Relaxed structures: HfNb3C2N2

Films of HfNb3C2N2 with (010) faces were cut to different thicknesses. Each has the bulk's composition, and bare surfaces. Indices refer to the conventional cell of the ordered crystal (Cm). The in-plane lattice was held at the bulk's, and all atoms relaxed.

HfNb3C2N2 (Cm), relaxed in PBEsol:
{"group": "Cm", "cell": {"a": 11.935, "b": 3.068, "c": 5.313, "beta": 115.71}, "sites": [["C", "2a", 0.003, 0.5, 0.5058], ["C", "2a", 0.2491, 0.5, 0.7399], ["Hf", "2a", 0.3767, 0.5, 0.2121], ["N", "2a", 0.0015, 0, 0.9999], ["N", "2a", 0.2463, 0, 0.2537], ["Nb", "2a", 0.1245, 0.5, 0.2905], ["Nb", "2a", 0.1258, 0, 0.7927], ["Nb", "2a", 0.373, 0, 0.7053]]}

The (010) surface of HfNb3C2N2 (Cm), 4.6 Å film, relaxed in r2SCAN:
24
Lattice="10.8511 -0.0129 0 -0.0763 5.3425 0 0 0 16.0684" pbc="T T F"
C 8.101 2.646 6.517
C 10.774 2.658 6.535
Hf 6.662 4.26 6.519
Nb 9.389 1.158 6.586
N 2.712 2.675 6.613
N 5.38 2.694 6.618
Nb 1.389 4.099 6.638
Nb 4.09 1.165 6.673
C 5.444 0.02 8.034
N 8.167 0.011 8.034
Hf 1.276 1.628 8.034
Nb 6.806 1.723 8.034
Nb 9.428 3.613 8.034
Nb 4.054 3.672 8.034
C 2.652 5.298 8.034
N 10.754 5.263 8.034
Nb 4.09 1.165 9.395
Nb 1.389 4.099 9.431
Nb 9.389 1.158 9.482
N 2.712 2.675 9.456
N 5.38 2.694 9.45
C 10.774 2.658 9.533
Hf 6.662 4.26 9.549
C 8.101 2.646 9.551

The (010) surface of HfNb3C2N2 (Cm), 4.6 Å film, relaxed in PBEsol:
24
Lattice="10.7539 0.0028 0 -0.0679 5.3125 0 0 0 16.0684" pbc="T T F"
C 8.047 2.629 6.518
C 10.662 2.655 6.537
Hf 6.633 4.263 6.52
Nb 9.329 1.106 6.599
N 2.686 2.682 6.615
N 5.354 2.685 6.622
Nb 4.055 1.175 6.686
Nb 1.343 4.109 6.651
C 5.396 0.022 8.034
N 8.074 0.004 8.034
Hf 1.268 1.635 8.034
Nb 6.762 1.706 8.034
Nb 9.331 3.619 8.034
Nb 4.022 3.662 8.034
C 2.634 5.277 8.034
N 10.656 5.257 8.034
Nb 4.055 1.175 9.383
N 5.354 2.685 9.446
Nb 1.343 4.109 9.417
Nb 9.329 1.106 9.469
N 2.686 2.682 9.454
C 10.662 2.655 9.531
Hf 6.633 4.263 9.549
C 8.047 2.629 9.55

The (010) surface of HfNb3C2N2 (Cm), 6.1 Å film, relaxed in r2SCAN:
32
Lattice="10.8511 -0.0129 0 -0.0763 5.3425 0 0 0 17.6027" pbc="T T F"
Nb 9.413 1.193 6.514
C 8.08 2.659 6.52
C 10.811 2.686 6.516
Hf 6.638 4.229 6.504
Nb 4.096 1.134 6.729
N 2.741 2.696 6.699
N 5.353 2.668 6.717
Nb 1.384 4.147 6.681
N 10.743 5.324 7.845
N 8.159 -0.003 7.858
Nb 9.452 3.6 7.929
C 5.392 0.008 8.007
Hf 1.314 1.693 8.017
Nb 6.793 1.695 7.968
C 2.661 5.294 8.034
Nb 4.019 3.6 8.146
Nb 9.483 0.922 9.457
C 8.125 2.616 9.568
C 10.78 2.673 9.595
Nb 1.33 4.373 9.635
Hf 6.701 4.357 9.586
Nb 4.064 0.935 9.674
N 2.696 2.675 9.745
N 5.355 2.659 9.758
N 8.204 0.018 10.903
N 10.817 -0.009 10.886
Nb 6.848 1.469 10.921
Nb 9.484 3.799 10.874
C 5.424 0.021 11.086
Hf 1.251 1.564 11.098
Nb 3.949 3.871 11.088
C 2.616 5.337 11.083

The (010) surface of HfNb3C2N2 (Cm), 6.1 Å film, relaxed in PBEsol:
32
Lattice="10.7539 0.0028 0 -0.0679 5.3125 0 0 0 17.6027" pbc="T T F"
C 8.026 2.647 6.538
C 10.701 2.691 6.534
Hf 6.602 4.231 6.493
Nb 9.332 1.144 6.565
Nb 4.05 1.131 6.716
N 2.71 2.693 6.673
N 5.324 2.66 6.691
Nb 1.354 4.15 6.685
N 8.082 0.004 7.908
N 10.66 5.304 7.914
C 5.348 0.014 7.994
Hf 1.31 1.695 8.022
Nb 6.732 1.695 7.979
Nb 9.368 3.601 7.959
C 2.647 5.277 8.036
Nb 3.994 3.589 8.114
Nb 9.405 0.935 9.489
Nb 4.025 0.943 9.643
C 8.058 2.622 9.567
C 10.691 2.672 9.609
Nb 1.322 4.35 9.624
Hf 6.653 4.353 9.581
N 5.317 2.646 9.688
N 2.671 2.659 9.695
N 8.121 0.038 10.929
N 10.735 0.005 10.912
Nb 6.765 1.495 10.918
Nb 9.393 3.788 10.887
Nb 3.921 3.799 11.037
C 5.358 0.034 11.069
Hf 1.259 1.573 11.11
C 2.616 5.302 11.065

The (010) surface of HfNb3C2N2 (Cm), 7.7 Å film, relaxed in r2SCAN:
40
Lattice="10.8511 -0.0129 0 -0.0763 5.3425 0 0 0 19.1369" pbc="T T F"
C 8.107 2.661 6.537
C 10.775 2.666 6.53
Hf 6.668 4.26 6.451
Nb 9.35 1.126 6.582
N 2.732 2.701 6.635
Nb 1.353 4.11 6.641
Nb 4.136 1.14 6.661
N 5.373 2.709 6.662
C 5.428 0.026 7.969
N 8.156 0.021 7.964
Hf 1.293 1.693 7.985
Nb 6.8 1.763 7.998
Nb 9.431 3.579 8.029
C 2.665 5.312 7.97
N 10.749 5.293 7.986
Nb 4.031 3.617 8.065
Nb 4.061 0.912 9.568
Nb 9.481 0.882 9.568
C 8.099 2.61 9.568
C 10.777 2.635 9.568
N 2.7 2.683 9.568
N 5.37 2.703 9.568
Nb 1.322 4.332 9.568
Hf 6.718 4.45 9.568
Nb 6.8 1.763 11.139
Nb 4.031 3.617 11.072
Nb 9.431 3.579 11.108
C 5.428 0.026 11.168
N 8.156 0.021 11.173
Hf 1.293 1.693 11.152
C 2.665 5.312 11.167
N 10.749 5.293 11.151
Nb 4.136 1.14 12.476
N 2.732 2.701 12.502
N 5.373 2.709 12.475
Nb 1.353 4.11 12.496
Nb 9.35 1.126 12.554
C 8.107 2.661 12.6
C 10.775 2.666 12.606
Hf 6.668 4.26 12.686

The (010) surface of HfNb3C2N2 (Cm), 7.7 Å film, relaxed in PBEsol:
40
Lattice="10.7539 0.0028 0 -0.0679 5.3125 0 0 0 19.1369" pbc="T T F"
C 8.053 2.638 6.541
C 10.665 2.679 6.53
Hf 6.622 4.254 6.468
Nb 9.301 1.086 6.596
N 2.706 2.7 6.631
Nb 4.072 1.135 6.669
N 5.339 2.69 6.674
Nb 1.328 4.128 6.656
C 5.376 0.03 7.98
N 8.085 0.026 7.987
Hf 1.284 1.705 7.992
Nb 6.751 1.749 8.009
Nb 9.347 3.578 8.041
C 2.646 5.294 7.997
N 10.663 5.281 8.007
Nb 3.997 3.599 8.069
Nb 4.031 0.918 9.568
Nb 9.404 0.882 9.568
C 8.036 2.601 9.568
C 10.682 2.647 9.568
N 2.681 2.679 9.568
N 5.328 2.68 9.568
Nb 1.31 4.338 9.568
Hf 6.664 4.425 9.568
Hf 1.284 1.705 11.145
Nb 6.751 1.749 11.128
Nb 3.997 3.599 11.068
Nb 9.347 3.578 11.096
C 2.646 5.294 11.14
N 10.663 5.281 11.13
C 5.376 0.03 11.157
N 8.085 0.026 11.15
Nb 4.072 1.135 12.468
Nb 9.301 1.086 12.541
N 2.706 2.7 12.506
N 5.339 2.69 12.463
Nb 1.328 4.128 12.481
C 8.053 2.638 12.596
C 10.665 2.679 12.607
Hf 6.622 4.254 12.669
